Magnetic moments of GdZr2F11 (Ibam)

The starting structure is that of LaZr2F11 (Ibam), with La replaced by Gd.

VASP relaxed the atoms and the lattice in PBE+U, with PBE PAW potentials (F, Zr_sv, Gd), a 520 eV cutoff, Gaussian smearing of 0.05 eV, U = 6 eV on Gd f and 4×4×4 k-points along the computed cell's own vectors. The spins are collinear and spin–orbit coupling is left out, so no moment has an orbital part. An atom's moment is the part within a sphere round it, so the atoms' moments needn't add up to the cell's. In a test, a search of spin orders like the one below ended with antiparallel spins for three in four known antiferromagnets, and with parallel ones for seven in eight ferromagnets.

Computing times, on virtual CPUs of a shared server
Method | k-points | Work | Runs | Total CPU time
PBE+U (VASP) | 4×4×4 | 1 cell of 28 atoms, relaxed | 3 | 5.9 h
A total includes any relaxation, mostly from another method's geometry, and further runs for band edges, spin states, other properties or references, whose cells and meshes can differ.

The PBE+U formation energy is against the pure elements, each relaxed by the same method. It includes the fitted corrections of Wang et al. (2021) that the Materials Project uses: −0.462 eV for each F. In a test on known compounds, such values lay typically 0.05 eV per atom from measured enthalpies, and over 0.18 in one case of ten. It doesn't show whether the crystal is stable against other compounds.

The crystal is orthorhombic, Ibam (No. 72), with a = 7.829 Å, b = 10.060 Å, c = 10.864 Å. These and the sites are of the conventional cell, and the computed one has 28 atoms.

Element | Site | Position | Spin moment in PBE+U (μB)
F | 4c | 0, 0, 0 | 0.00
F | 8j | 0.1288, 0.2181, 0 | 0.00
F | 16k | 0.2678, 0.0765, 0.3682 | 0.00
F | 16k | 0.3986, 0.1817, 0.1379 | 0.00
Zr | 8j | 0.3641, 0.3186, 0 | 0.00
Gd | 4b | 0, 1/2, 1/4 | 6.84

Property | Method and value
Net spin moment of the 28-atom cell | PBE+U gives 14.00 μB
Formation energy | PBE+U gives −4.207 eV/atom
Volume | PBE+U gives 15.28 Å³ per atom

In PBE+U the state given has parallel spins, and a gap at the computed k-points. Its spins started with sizes of 7 μB on Gd. The crystal was first relaxed from a start with parallel spins, and one other pattern of signs was then tried at that geometry. The first state is the one given. The other had antiparallel spins that cancel, and lay within 1 meV per atom of Gd of it, above or below. So small a difference leaves the true order open. The relaxation kept the symmetry of the atoms and their starting spins. Any distortions of under 0.02 Å were then averaged out.